Relaxed structures: ZrTiO4

In ZrTiO4, every O atom was replaced by S or Se. Each began in the structure of ZrTiO4, and the atoms and the lattice relaxed within its symmetry.

ZrTiO4 (P-4m2), unstable to distortion according to a learned potential, relaxed in PBEsol+U (VASP):
{"group": "P-4m2", "cell": {"a": 3.502, "c": 5.125}, "sites": [["O", "2g", 0, 0.5, 0.3173], ["O", "2g", 0, 0.5, 0.7987], ["Ti", "1c", 0.5, 0.5, 0.5], ["Zr", "1a", 0, 0, 0]]}

ZrTiS4 (P-4m2), unstable to distortion according to a learned potential, relaxed in PBEsol+U (VASP):
{"group": "P-4m2", "cell": {"a": 4.293, "c": 6.201}, "sites": [["S", "2g", 0, 0.5, 0.3029], ["S", "2g", 0, 0.5, 0.7876], ["Ti", "1c", 0.5, 0.5, 0.5], ["Zr", "1a", 0, 0, 0]]}

ZrTiSe4 (P-4m2), unstable to distortion according to a learned potential, relaxed in PBEsol+U (VASP):
{"group": "P-4m2", "cell": {"a": 4.526, "c": 6.517}, "sites": [["Se", "2g", 0, 0.5, 0.2981], ["Se", "2g", 0, 0.5, 0.7858], ["Ti", "1c", 0.5, 0.5, 0.5], ["Zr", "1a", 0, 0, 0]]}

ZrTiSe4 (P-4m2), unstable to distortion according to a learned potential, relaxed in PBE (SIESTA):
{"group": "P-4m2", "cell": {"a": 4.576, "c": 6.639}, "sites": [["Se", "2g", 0, 0.5, 0.3071], ["Se", "2g", 0, 0.5, 0.7912], ["Ti", "1c", 0.5, 0.5, 0.5], ["Zr", "1a", 0, 0, 0]]}
